Relaxed structures: LaYO3

In LaYO3, every La atom was replaced by Al, Sc or Lu. Each began in the structure of LaYO3, and the atoms and the lattice relaxed within its symmetry.

ScYO3 (P3m1), unstable to distortion according to a learned potential, relaxed in LDA (VASP):
{"group": "P3m1", "cell": {"a": 3.489, "c": 5.574}, "sites": [["O", "1a", 0, 0, 0.6672], ["O", "1b", "1/3", "2/3", 0.3688], ["O", "1c", "2/3", "1/3", 0.9997], ["Sc", "1b", "1/3", "2/3", 0.7348], ["Y", "1a", 0, 0, 0.2294]]}
